Relaxed structures: Ga5Al3N5P3

In Ga5Al3N5P3, one Ga atom in 15 (site 4 of 5) was replaced by Si, Ge or In. All runs used one cell of 48 atoms, in which the atoms and the lattice relaxed.

Ga5Al3N5P3 (P3m1), relaxed in r2SCAN:
{"group": "P3m1", "cell": {"a": 3.4, "c": 22.571}, "sites": [["Al", "1b", "1/3", "2/3", 0.39], ["Al", "1c", "2/3", "1/3", 0.7583], ["Al", "1c", "2/3", "1/3", 0.9746], ["Ga", "1b", "1/3", "2/3", 0.127], ["Ga", "1b", "1/3", "2/3", 0.6494], ["Ga", "1b", "1/3", "2/3", 0.8666], ["Ga", "1c", "2/3", "1/3", 0.2391], ["Ga", "1c", "2/3", "1/3", 0.4993], ["N", "1b", "1/3", "2/3", 0.2133], ["N", "1b", "1/3", "2/3", 0.4738], ["N", "1b", "1/3", "2/3", 0.7367], ["N", "1b", "1/3", "2/3", 0.9534], ["N", "1c", "2/3", "1/3", 0.8421], ["P", "1c", "2/3", "1/3", 0.0797], ["P", "1c", "2/3", "1/3", 0.3429], ["P", "1c", "2/3", "1/3", 0.6037]]}

Ga5Al3N5P3 (P3m1), relaxed in PBEsol:
{"group": "P3m1", "cell": {"a": 3.393, "c": 22.588}, "sites": [["Al", "1b", "1/3", "2/3", 0.7582], ["Al", "1b", "1/3", "2/3", 0.9742], ["Al", "1c", "2/3", "1/3", 0.3903], ["Ga", "1b", "1/3", "2/3", 0.2388], ["Ga", "1b", "1/3", "2/3", 0.4994], ["Ga", "1c", "2/3", "1/3", 0.1271], ["Ga", "1c", "2/3", "1/3", 0.6498], ["Ga", "1c", "2/3", "1/3", 0.8665], ["N", "1b", "1/3", "2/3", 0.8423], ["N", "1c", "2/3", "1/3", 0.2134], ["N", "1c", "2/3", "1/3", 0.4743], ["N", "1c", "2/3", "1/3", 0.737], ["N", "1c", "2/3", "1/3", 0.9534], ["P", "1b", "1/3", "2/3", 0.0793], ["P", "1b", "1/3", "2/3", 0.3424], ["P", "1b", "1/3", "2/3", 0.6036]]}

Ga5Al3N5P3 (P3m1), relaxed in r2SCAN+SOC:
{"group": "P3m1", "cell": {"a": 3.4, "c": 22.57}, "sites": [["Al", "1b", "1/3", "2/3", 0.61], ["Al", "1c", "2/3", "1/3", 0.0254], ["Al", "1c", "2/3", "1/3", 0.2417], ["Ga", "1b", "1/3", "2/3", 0.1334], ["Ga", "1b", "1/3", "2/3", 0.3506], ["Ga", "1b", "1/3", "2/3", 0.873], ["Ga", "1c", "2/3", "1/3", 0.5007], ["Ga", "1c", "2/3", "1/3", 0.7609], ["N", "1b", "1/3", "2/3", 0.0466], ["N", "1b", "1/3", "2/3", 0.2633], ["N", "1b", "1/3", "2/3", 0.5262], ["N", "1b", "1/3", "2/3", 0.7867], ["N", "1c", "2/3", "1/3", 0.1579], ["P", "1c", "2/3", "1/3", 0.3963], ["P", "1c", "2/3", "1/3", 0.6571], ["P", "1c", "2/3", "1/3", 0.9203]]}

Ga5Al3N5P3 (P3m1), relaxed in HSE06:
{"group": "P3m1", "cell": {"a": 3.4, "c": 22.552}, "sites": [["Al", "1b", "1/3", "2/3", 0.6102], ["Al", "1c", "2/3", "1/3", 0.0254], ["Al", "1c", "2/3", "1/3", 0.2415], ["Ga", "1b", "1/3", "2/3", 0.1334], ["Ga", "1b", "1/3", "2/3", 0.3503], ["Ga", "1b", "1/3", "2/3", 0.873], ["Ga", "1c", "2/3", "1/3", 0.5011], ["Ga", "1c", "2/3", "1/3", 0.761], ["N", "1b", "1/3", "2/3", 0.0467], ["N", "1b", "1/3", "2/3", 0.2631], ["N", "1b", "1/3", "2/3", 0.5262], ["N", "1b", "1/3", "2/3", 0.7866], ["N", "1c", "2/3", "1/3", 0.1578], ["P", "1c", "2/3", "1/3", 0.3964], ["P", "1c", "2/3", "1/3", 0.6569], ["P", "1c", "2/3", "1/3", 0.9204]]}

Si substituting for Ga (site 4 of 5) in Ga5Al3N5P3 (P3m1), 1 in 15, relaxed in r2SCAN:
{"group": "P31m", "cell": {"a": 5.896, "c": 22.556}, "sites": [["Al", "1a", 0, 0, 0.6111], ["Al", "2b", "1/3", "2/3", 0.6103], ["Al", "3c", 0, 0.3334, 0.0238], ["Al", "3c", 0, 0.3394, 0.2417], ["Ga", "1a", 0, 0, 0.1322], ["Ga", "1a", 0, 0, 0.8732], ["Ga", "2b", "1/3", "2/3", 0.1328], ["Ga", "2b", "1/3", "2/3", 0.3497], ["Ga", "2b", "1/3", "2/3", 0.8732], ["Ga", "3c", 0, 0.3315, 0.5032], ["Ga", "3c", 0, 0.3335, 0.7612], ["N", "1a", 0, 0, 0.0461], ["N", "1a", 0, 0, 0.2698], ["N", "1a", 0, 0, 0.5265], ["N", "1a", 0, 0, 0.7866], ["N", "2b", "1/3", "2/3", 0.0465], ["N", "2b", "1/3", "2/3", 0.263], ["N", "2b", "1/3", "2/3", 0.5255], ["N", "2b", "1/3", "2/3", 0.7866], ["N", "3c", 0, 0.331, 0.1587], ["P", "3c", 0, 0.3213, 0.3949], ["P", "3c", 0, 0.3334, 0.9196], ["P", "3c", 0, 0.3341, 0.657], ["Si", "1a", 0, 0, 0.3488]]}

Si substituting for Ga (site 4 of 5) in Ga5Al3N5P3 (P3m1), 1 in 15, relaxed in PBEsol:
{"group": "P31m", "cell": {"a": 5.88, "c": 22.585}, "sites": [["Al", "1a", 0, 0, 0.6105], ["Al", "2b", "1/3", "2/3", 0.6096], ["Al", "3c", 0, 0.3334, 0.0247], ["Al", "3c", 0, 0.3385, 0.2419], ["Ga", "1a", 0, 0, 0.1325], ["Ga", "1a", 0, 0, 0.8729], ["Ga", "2b", "1/3", "2/3", 0.1332], ["Ga", "2b", "1/3", "2/3", 0.3493], ["Ga", "2b", "1/3", "2/3", 0.8729], ["Ga", "3c", 0, 0.3315, 0.5028], ["Ga", "3c", 0, 0.3335, 0.7613], ["N", "1a", 0, 0, 0.0462], ["N", "1a", 0, 0, 0.2695], ["N", "1a", 0, 0, 0.5259], ["N", "1a", 0, 0, 0.7865], ["N", "2b", "1/3", "2/3", 0.0467], ["N", "2b", "1/3", "2/3", 0.2626], ["N", "2b", "1/3", "2/3", 0.5248], ["N", "2b", "1/3", "2/3", 0.7866], ["N", "3c", 0, 0.3309, 0.1585], ["P", "3c", 0, 0.3219, 0.3952], ["P", "3c", 0, 0.3334, 0.9202], ["P", "3c", 0, 0.3343, 0.6573], ["Si", "1a", 0, 0, 0.3489]]}

Si substituting for Ga (site 4 of 5) in Ga5Al3N5P3 (P3m1), 1 in 15, relaxed in r2SCAN+SOC:
{"group": "P31m", "cell": {"a": 5.896, "c": 22.555}, "sites": [["Al", "1a", 0, 0, 0.6111], ["Al", "2b", "1/3", "2/3", 0.6103], ["Al", "3c", 0, 0.3334, 0.0238], ["Al", "3c", 0, 0.3394, 0.2417], ["Ga", "1a", 0, 0, 0.1322], ["Ga", "1a", 0, 0, 0.8732], ["Ga", "2b", "1/3", "2/3", 0.1328], ["Ga", "2b", "1/3", "2/3", 0.3497], ["Ga", "2b", "1/3", "2/3", 0.8732], ["Ga", "3c", 0, 0.3315, 0.5032], ["Ga", "3c", 0, 0.3335, 0.7612], ["N", "1a", 0, 0, 0.0461], ["N", "1a", 0, 0, 0.2698], ["N", "1a", 0, 0, 0.5265], ["N", "1a", 0, 0, 0.7866], ["N", "2b", "1/3", "2/3", 0.0465], ["N", "2b", "1/3", "2/3", 0.263], ["N", "2b", "1/3", "2/3", 0.5255], ["N", "2b", "1/3", "2/3", 0.7866], ["N", "3c", 0, 0.331, 0.1587], ["P", "3c", 0, 0.3213, 0.3949], ["P", "3c", 0, 0.3334, 0.9196], ["P", "3c", 0, 0.3341, 0.657], ["Si", "1a", 0, 0, 0.3488]]}

Si substituting for Ga (site 4 of 5) in Ga5Al3N5P3 (P3m1), 1 in 15, relaxed in HSE06:
{"group": "P31m", "cell": {"a": 5.895, "c": 22.554}, "sites": [["Al", "1a", 0, 0, 0.611], ["Al", "2b", "1/3", "2/3", 0.6101], ["Al", "3c", 0, 0.3334, 0.024], ["Al", "3c", 0, 0.3393, 0.2415], ["Ga", "1a", 0, 0, 0.1323], ["Ga", "1a", 0, 0, 0.8734], ["Ga", "2b", "1/3", "2/3", 0.1329], ["Ga", "2b", "1/3", "2/3", 0.349], ["Ga", "2b", "1/3", "2/3", 0.8734], ["Ga", "3c", 0, 0.3313, 0.5036], ["Ga", "3c", 0, 0.3335, 0.7616], ["N", "1a", 0, 0, 0.0464], ["N", "1a", 0, 0, 0.2697], ["N", "1a", 0, 0, 0.5264], ["N", "1a", 0, 0, 0.7866], ["N", "2b", "1/3", "2/3", 0.0468], ["N", "2b", "1/3", "2/3", 0.2626], ["N", "2b", "1/3", "2/3", 0.5252], ["N", "2b", "1/3", "2/3", 0.7867], ["N", "3c", 0, 0.3309, 0.1586], ["P", "3c", 0, 0.321, 0.3946], ["P", "3c", 0, 0.3334, 0.9199], ["P", "3c", 0, 0.3342, 0.6569], ["Si", "1a", 0, 0, 0.3485]]}

Ge substituting for Ga (site 4 of 5) in Ga5Al3N5P3 (P3m1), 1 in 15, relaxed in r2SCAN:
{"group": "P31m", "cell": {"a": 5.898, "c": 22.63}, "sites": [["Al", "1a", 0, 0, 0.6115], ["Al", "2b", "1/3", "2/3", 0.6115], ["Al", "3c", 0, 0.3333, 0.0234], ["Al", "3c", 0, 0.3367, 0.2403], ["Ga", "1a", 0, 0, 0.1316], ["Ga", "1a", 0, 0, 0.8731], ["Ga", "2b", "1/3", "2/3", 0.1318], ["Ga", "2b", "1/3", "2/3", 0.3489], ["Ga", "2b", "1/3", "2/3", 0.8731], ["Ga", "3c", 0, 0.3331, 0.5043], ["Ga", "3c", 0, 0.3333, 0.7615], ["Ge", "1a", 0, 0, 0.3519], ["N", "1a", 0, 0, 0.0456], ["N", "1a", 0, 0, 0.2654], ["N", "1a", 0, 0, 0.527], ["N", "1a", 0, 0, 0.7868], ["N", "2b", "1/3", "2/3", 0.0457], ["N", "2b", "1/3", "2/3", 0.2624], ["N", "2b", "1/3", "2/3", 0.527], ["N", "2b", "1/3", "2/3", 0.7868], ["N", "3c", 0, 0.3325, 0.1574], ["P", "3c", 0, 0.3334, 0.6577], ["P", "3c", 0, 0.3334, 0.9194], ["P", "3c", 0, 0.3343, 0.3969]]}

Ge substituting for Ga (site 4 of 5) in Ga5Al3N5P3 (P3m1), 1 in 15, relaxed in PBEsol:
{"group": "P31m", "cell": {"a": 5.881, "c": 22.665}, "sites": [["Al", "1a", 0, 0, 0.6107], ["Al", "2b", "1/3", "2/3", 0.6108], ["Al", "3c", 0, 0.3334, 0.0243], ["Al", "3c", 0, 0.336, 0.2404], ["Ga", "1a", 0, 0, 0.1319], ["Ga", "1a", 0, 0, 0.8729], ["Ga", "2b", "1/3", "2/3", 0.1321], ["Ga", "2b", "1/3", "2/3", 0.3483], ["Ga", "2b", "1/3", "2/3", 0.8728], ["Ga", "3c", 0, 0.3333, 0.5038], ["Ga", "3c", 0, 0.3333, 0.7616], ["Ge", "1a", 0, 0, 0.3519], ["N", "1a", 0, 0, 0.0458], ["N", "1a", 0, 0, 0.2651], ["N", "1a", 0, 0, 0.5263], ["N", "1a", 0, 0, 0.7869], ["N", "2b", "1/3", "2/3", 0.0459], ["N", "2b", "1/3", "2/3", 0.262], ["N", "2b", "1/3", "2/3", 0.5265], ["N", "2b", "1/3", "2/3", 0.7868], ["N", "3c", 0, 0.3325, 0.1572], ["P", "3c", 0, 0.3332, 0.6581], ["P", "3c", 0, 0.3334, 0.9201], ["P", "3c", 0, 0.3358, 0.3971]]}

Ge substituting for Ga (site 4 of 5) in Ga5Al3N5P3 (P3m1), 1 in 15, relaxed in r2SCAN+SOC:
{"group": "P31m", "cell": {"a": 5.898, "c": 22.629}, "sites": [["Al", "1a", 0, 0, 0.6114], ["Al", "2b", "1/3", "2/3", 0.6115], ["Al", "3c", 0, 0.3333, 0.0234], ["Al", "3c", 0, 0.3367, 0.2403], ["Ga", "1a", 0, 0, 0.1316], ["Ga", "1a", 0, 0, 0.8732], ["Ga", "2b", "1/3", "2/3", 0.1318], ["Ga", "2b", "1/3", "2/3", 0.3489], ["Ga", "2b", "1/3", "2/3", 0.8731], ["Ga", "3c", 0, 0.3331, 0.5043], ["Ga", "3c", 0, 0.3333, 0.7615], ["Ge", "1a", 0, 0, 0.3518], ["N", "1a", 0, 0, 0.0456], ["N", "1a", 0, 0, 0.2654], ["N", "1a", 0, 0, 0.527], ["N", "1a", 0, 0, 0.7868], ["N", "2b", "1/3", "2/3", 0.0457], ["N", "2b", "1/3", "2/3", 0.2624], ["N", "2b", "1/3", "2/3", 0.527], ["N", "2b", "1/3", "2/3", 0.7868], ["N", "3c", 0, 0.3325, 0.1574], ["P", "3c", 0, 0.3333, 0.6577], ["P", "3c", 0, 0.3334, 0.9194], ["P", "3c", 0, 0.3343, 0.3969]]}

Ge substituting for Ga (site 4 of 5) in Ga5Al3N5P3 (P3m1), 1 in 15, relaxed in HSE06:
{"group": "P31m", "cell": {"a": 5.899, "c": 22.625}, "sites": [["Al", "1a", 0, 0, 0.6114], ["Al", "2b", "1/3", "2/3", 0.6112], ["Al", "3c", 0, 0.3334, 0.0235], ["Al", "3c", 0, 0.3369, 0.2401], ["Ga", "1a", 0, 0, 0.1315], ["Ga", "1a", 0, 0, 0.8734], ["Ga", "2b", "1/3", "2/3", 0.1319], ["Ga", "2b", "1/3", "2/3", 0.3481], ["Ga", "2b", "1/3", "2/3", 0.8733], ["Ga", "3c", 0, 0.3328, 0.5049], ["Ga", "3c", 0, 0.3333, 0.7619], ["Ge", "1a", 0, 0, 0.3515], ["N", "1a", 0, 0, 0.0458], ["N", "1a", 0, 0, 0.266], ["N", "1a", 0, 0, 0.5269], ["N", "1a", 0, 0, 0.7869], ["N", "2b", "1/3", "2/3", 0.046], ["N", "2b", "1/3", "2/3", 0.262], ["N", "2b", "1/3", "2/3", 0.5267], ["N", "2b", "1/3", "2/3", 0.7868], ["N", "3c", 0, 0.332, 0.1574], ["P", "3c", 0, 0.3334, 0.9197], ["P", "3c", 0, 0.3335, 0.6575], ["P", "3c", 0, 0.334, 0.3965]]}

In substituting for Ga (site 4 of 5) in Ga5Al3N5P3 (P3m1), 1 in 15, relaxed in r2SCAN:
{"group": "P31m", "cell": {"a": 5.909, "c": 22.695}, "sites": [["Al", "1a", 0, 0, 0.6114], ["Al", "2b", "1/3", "2/3", 0.6125], ["Al", "3c", 0, 0.333, 0.024], ["Al", "3c", 0, 0.3337, 0.2388], ["Ga", "1a", 0, 0, 0.1321], ["Ga", "1a", 0, 0, 0.873], ["Ga", "2b", "1/3", "2/3", 0.1309], ["Ga", "2b", "1/3", "2/3", 0.3497], ["Ga", "2b", "1/3", "2/3", 0.8731], ["Ga", "3c", 0, 0.3331, 0.7617], ["Ga", "3c", 0, 0.3356, 0.5037], ["In", "1a", 0, 0, 0.3517], ["N", "1a", 0, 0, 0.0456], ["N", "1a", 0, 0, 0.2562], ["N", "1a", 0, 0, 0.5276], ["N", "1a", 0, 0, 0.7872], ["N", "2b", "1/3", "2/3", 0.0448], ["N", "2b", "1/3", "2/3", 0.2625], ["N", "2b", "1/3", "2/3", 0.5292], ["N", "2b", "1/3", "2/3", 0.7871], ["N", "3c", 0, 0.3362, 0.1556], ["P", "3c", 0, 0.3322, 0.6585], ["P", "3c", 0, 0.3332, 0.9196], ["P", "3c", 0, 0.3563, 0.4]]}

In substituting for Ga (site 4 of 5) in Ga5Al3N5P3 (P3m1), 1 in 15, relaxed in PBEsol:
{"group": "P31m", "cell": {"a": 5.893, "c": 22.727}, "sites": [["Al", "1a", 0, 0, 0.6109], ["Al", "2b", "1/3", "2/3", 0.6121], ["Al", "3c", 0, 0.333, 0.0245], ["Al", "3c", 0, 0.3335, 0.2388], ["Ga", "1a", 0, 0, 0.1322], ["Ga", "1a", 0, 0, 0.8729], ["Ga", "2b", "1/3", "2/3", 0.131], ["Ga", "2b", "1/3", "2/3", 0.3488], ["Ga", "2b", "1/3", "2/3", 0.8729], ["Ga", "3c", 0, 0.3331, 0.7621], ["Ga", "3c", 0, 0.3355, 0.5037], ["In", "1a", 0, 0, 0.3516], ["N", "1a", 0, 0, 0.0456], ["N", "1a", 0, 0, 0.2562], ["N", "1a", 0, 0, 0.5271], ["N", "1a", 0, 0, 0.7872], ["N", "2b", "1/3", "2/3", 0.0449], ["N", "2b", "1/3", "2/3", 0.2621], ["N", "2b", "1/3", "2/3", 0.5287], ["N", "2b", "1/3", "2/3", 0.7871], ["N", "3c", 0, 0.336, 0.1554], ["P", "3c", 0, 0.332, 0.659], ["P", "3c", 0, 0.3333, 0.9201], ["P", "3c", 0, 0.3575, 0.4001]]}

In substituting for Ga (site 4 of 5) in Ga5Al3N5P3 (P3m1), 1 in 15, relaxed in r2SCAN+SOC:
{"group": "P31m", "cell": {"a": 5.909, "c": 22.695}, "sites": [["Al", "1a", 0, 0, 0.6114], ["Al", "2b", "1/3", "2/3", 0.6125], ["Al", "3c", 0, 0.333, 0.024], ["Al", "3c", 0, 0.3337, 0.2388], ["Ga", "1a", 0, 0, 0.1321], ["Ga", "1a", 0, 0, 0.873], ["Ga", "2b", "1/3", "2/3", 0.1309], ["Ga", "2b", "1/3", "2/3", 0.3497], ["Ga", "2b", "1/3", "2/3", 0.8731], ["Ga", "3c", 0, 0.3331, 0.7617], ["Ga", "3c", 0, 0.3356, 0.5038], ["In", "1a", 0, 0, 0.3517], ["N", "1a", 0, 0, 0.0456], ["N", "1a", 0, 0, 0.2562], ["N", "1a", 0, 0, 0.5277], ["N", "1a", 0, 0, 0.7872], ["N", "2b", "1/3", "2/3", 0.0448], ["N", "2b", "1/3", "2/3", 0.2625], ["N", "2b", "1/3", "2/3", 0.5292], ["N", "2b", "1/3", "2/3", 0.7871], ["N", "3c", 0, 0.3362, 0.1556], ["P", "3c", 0, 0.3322, 0.6585], ["P", "3c", 0, 0.3332, 0.9195], ["P", "3c", 0, 0.3562, 0.4]]}

In substituting for Ga (site 4 of 5) in Ga5Al3N5P3 (P3m1), 1 in 15, relaxed in HSE06:
{"group": "P31m", "cell": {"a": 5.906, "c": 22.69}, "sites": [["Al", "1a", 0, 0, 0.6113], ["Al", "2b", "1/3", "2/3", 0.6124], ["Al", "3c", 0, 0.333, 0.0242], ["Al", "3c", 0, 0.3334, 0.2386], ["Ga", "1a", 0, 0, 0.1322], ["Ga", "1a", 0, 0, 0.873], ["Ga", "2b", "1/3", "2/3", 0.1311], ["Ga", "2b", "1/3", "2/3", 0.3492], ["Ga", "2b", "1/3", "2/3", 0.873], ["Ga", "3c", 0, 0.3331, 0.7618], ["Ga", "3c", 0, 0.3355, 0.5039], ["In", "1a", 0, 0, 0.3516], ["N", "1a", 0, 0, 0.0459], ["N", "1a", 0, 0, 0.2564], ["N", "1a", 0, 0, 0.5275], ["N", "1a", 0, 0, 0.7871], ["N", "2b", "1/3", "2/3", 0.0451], ["N", "2b", "1/3", "2/3", 0.2623], ["N", "2b", "1/3", "2/3", 0.529], ["N", "2b", "1/3", "2/3", 0.7871], ["N", "3c", 0, 0.336, 0.1556], ["P", "3c", 0, 0.3322, 0.6583], ["P", "3c", 0, 0.3332, 0.9199], ["P", "3c", 0, 0.3562, 0.3999]]}
